Relaxed structures: InTe

In InTe, every In atom was replaced by Zn, Ga or Pb. Each began in the structure of InTe, and the atoms and the lattice relaxed within its symmetry.

InTe (Fm-3m), relaxed in r2SCAN+rVV10 (VASP):
{"group": "Fm-3m", "cell": {"a": 6.198}, "sites": [["In", "4a", 0, 0, 0], ["Te", "4b", 0, 0, 0.5]]}

PbTe (Fm-3m), held on the lattice of InTe, relaxed in PBEsol (VASP):
{"group": "Fm-3m", "cell": {"a": 6.16}, "sites": [["Pb", "4a", 0, 0, 0], ["Te", "4b", 0, 0, 0.5]]}

PbTe (Fm-3m), held on the lattice of InTe, relaxed in LDA (GPAW):
{"group": "Fm-3m", "cell": {"a": 6.078}, "sites": [["Pb", "4a", 0, 0, 0], ["Te", "4b", 0, 0, 0.5]]}
